Relaxed structures: MoFe4

In MoFe4, a fraction x of the Fe atoms was replaced by Co. Every composition used one cell of 10 atoms with 8 of these sites, and the atoms and the lattice relaxed.

MoFe4 (P-1), spin-polarized, relaxed in r2SCAN (doubtful):
{"group": "P-1", "cell": {"a": 2.932, "b": 4.819, "c": 4.82, "alpha": 84.7, "beta": 72.3, "gamma": 72.31}, "sites": [["Fe", "2i", 0.1932, 0.204, 0.4094], ["Fe", "2i", 0.3972, 0.4094, 0.796], ["Mo", "1a", 0, 0, 0]]}

MoFe4 (P-1), spin-polarized, relaxed in PBEsol:
{"group": "P-1", "cell": {"a": 2.905, "b": 4.735, "c": 4.735, "alpha": 84.6, "beta": 72.14, "gamma": 72.15}, "sites": [["Fe", "2i", 0.1928, 0.4101, 0.2042], ["Fe", "2i", 0.397, 0.7958, 0.4101], ["Mo", "1a", 0, 0, 0]]}

MoFe3Co (P1), spin-polarized, relaxed in r2SCAN (doubtful):
10
Lattice="-3.2309 -3.2443 -1.4742 3.2246 -3.2376 -1.4752 -0.0009 0.0002 5.8983" pbc="T T T"
Fe 0.679 -4.503 -1.475
Mo 3.22 -3.239 -1.475
Fe -1.245 -3.901 0
Fe 1.228 -2.563 0
Fe 0.678 -4.503 1.474
Mo 3.22 -3.239 1.474
Co -0.67 -1.995 1.475
Fe -1.245 -3.901 2.949
Fe 1.227 -2.562 2.949
Co -0.671 -1.995 4.424

MoFe3Co (P1), spin-polarized, relaxed in PBEsol:
10
Lattice="-3.1733 -3.2009 -1.444 3.1773 -3.204 -1.446 -0.0018 0.0011 5.7777" pbc="T T T"
Fe 0.661 -4.419 -1.445
Fe -1.224 -3.878 -0.001
Fe 1.226 -2.539 0
Fe 0.66 -4.418 1.444
Mo -3.164 -3.191 1.444
Co -0.667 -1.982 1.444
Fe -1.225 -3.878 2.888
Fe 1.225 -2.539 2.889
Mo -3.165 -3.191 4.333
Co -0.668 -1.981 4.333

MoFe2Co2 (P-1), spin-polarized, relaxed in r2SCAN:
{"group": "P-1", "cell": {"a": 2.883, "b": 4.81, "c": 4.849, "alpha": 84.45, "beta": 72.71, "gamma": 72.58}, "sites": [["Co", "2i", 0.19, 0.2048, 0.415], ["Fe", "2i", 0.3957, 0.4163, 0.7923], ["Mo", "1a", 0, 0, 0]]}

MoFe2Co2 (P-1), spin-polarized, relaxed in PBEsol:
{"group": "P-1", "cell": {"a": 2.863, "b": 4.706, "c": 4.752, "alpha": 85.84, "beta": 72.49, "gamma": 72.29}, "sites": [["Co", "2i", 0.395, 0.4222, 0.7877], ["Fe", "2i", 0.1936, 0.1981, 0.4143], ["Mo", "1a", 0, 0, 0]]}

MoFeCo3 (P1), spin-polarized, relaxed in r2SCAN:
10
Lattice="-2.614 -3.3491 -1.2778 3.6116 -4.3507 -1.2791 -0.0009 0.0006 5.1115" pbc="T T T"
Co 1.361 -5.425 -1.28
Mo 0.967 -7.655 -0.001
Fe -0.568 -4.503 -0.001
Co 1.555 -3.258 0
Co 1.361 -5.425 1.276
Co -0.324 -2.257 1.278
Mo 0.967 -7.655 2.555
Fe -0.569 -4.503 2.555
Co 1.554 -3.258 2.555
Co -0.324 -2.257 3.833

MoFeCo3 (P1), spin-polarized, relaxed in PBEsol (doubtful: it relaxed to a cell whose proportions differ from the given one's by over 8%):
10
Lattice="-2.6106 -3.2606 -1.2707 3.5078 -4.1583 -1.2722 -0.0012 -0.0003 5.086" pbc="T T T"
Co 1.274 -5.215 -1.271
Fe -0.594 -4.345 0.001
Co 1.496 -3.091 0
Co 1.273 -5.215 1.272
Mo 3.488 -4.139 1.271
Co -0.363 -2.207 1.271
Fe -0.595 -4.345 2.544
Co 1.496 -3.091 2.543
Mo 3.487 -4.139 3.814
Co -0.364 -2.208 3.814

MoCo4 (C2/m), spin-polarized, relaxed in r2SCAN:
{"group": "C2/m", "cell": {"a": 8.031, "b": 3.59, "c": 5.678, "beta": 134.97}, "sites": [["Co", "4i", 0.0953, 0.5, 0.7887], ["Co", "4i", 0.1934, 0, 0.5981], ["Mo", "2a", 0, 0, 0]]}

MoCo4 (C2/m), spin-polarized, relaxed in PBEsol:
{"group": "C2/m", "cell": {"a": 7.945, "b": 3.511, "c": 5.619, "beta": 134.99}, "sites": [["Co", "4i", 0.0967, 0.5, 0.7901], ["Co", "4i", 0.1934, 0, 0.5967], ["Mo", "2a", 0, 0, 0]]}
